Monoclinic Sc2CrF8 from first principles

The starting structure is a calculated one from the Alexandria database (agm003514520).

Method
We optimised the atoms and lattice with plane-wave HSE06 in our DFT code, keeping the symmetry. We then ran r2SCAN+SOC (VASP) on the result. For comparison we relaxed it with r2SCAN (our DFT code).

Computing times, on virtual CPUs of a shared Intel Xeon server
Method | k-points | One run
HSE06 (our DFT code) | 5×5×5 | 1.8 min on 4 CPUs
r2SCAN (our DFT code) | 5×5×5 | 96 s on 1 CPU
r2SCAN+rVV10 (our DFT code) | 5×5×5 | 64 s on 1 CPU
r2SCAN+SOC (VASP) | 5×5×5 | not given
HISS (our DFT code) | 3×3×3 | 1.9 min on 1 CPU
PBEsol+DMFT (w2dynamics) | 8×8×8 | not given
One run is the wall time to compute the 11-atom cell from scratch, at fixed geometry with those k-points, plus any analysis of its bands, orbitals and charges, which differs between methods. DMFT's k-points and times are for primitive cells, which can have fewer atoms, and one run covers its bands and all the iterations of its loop.

Bulk Sc2CrF8 was computed with parallel spins. At its relaxed geometry under PBEsol, the lower of two antiparallel starts ends within 15 meV per magnetic atom, so the true order is left open.

Properties
Property | Method and value
Band gap (eV) | HSE06 gives 3.81, r2SCAN gives 1.25, r2SCAN+SOC gives 1.21
Formation energy (eV/atom) | HSE06 gives −3.765, r2SCAN gives −3.806
Spin moment per atom (μB) | HSE06 gives 0.36, r2SCAN gives 0.36, r2SCAN+SOC gives 0.36
Volume per atom (Å³) | HSE06 gives 12.92, r2SCAN gives 12.67

The hybrid HISS in our DFT code disagrees on the band gap, giving 5.32 eV. Dynamical mean-field theory (PBEsol+DMFT in w2dynamics; U = 5.7 eV and J = 0.7 eV on Cr d; a static U of 12 eV on F p) describes the paramagnet at 600 K. Such results depend on U and J, and a gap is typically 0.6 eV off. The paramagnet is an insulator, whose states are 92% Cr d just below the gap and 60% just above. It has a gap of about 3.1 eV and unscreened d moments of up to 3.9 μB.

Stability
At 0 K, PBEsol in our DFT code finds it unstable against strain.

Structure
The crystal is monoclinic (C2/m). Its primitive cell in POSCAR format:
Sc2CrF8
1.0
4.2776 -3.2563 0.0103
4.2776 3.2563 0.0103
-1.1332 0 5.0991
F Sc Cr
8 2 1
Direct
0.1691 0.1691 0.8072
0.8309 0.8309 0.1928
0.4418 0.4418 0.2663
0.5582 0.5582 0.7337
0.9562 0.3412 0.313
0.0438 0.6588 0.687
0.6588 0.0438 0.687
0.3412 0.9562 0.313
0.3178 0.3178 0.5625
0.6822 0.6822 0.4375
0 0 0

Sc has 7 F at 1.99 to 2.13 Å; Cr has 6 F at 1.93 to 2.23 Å.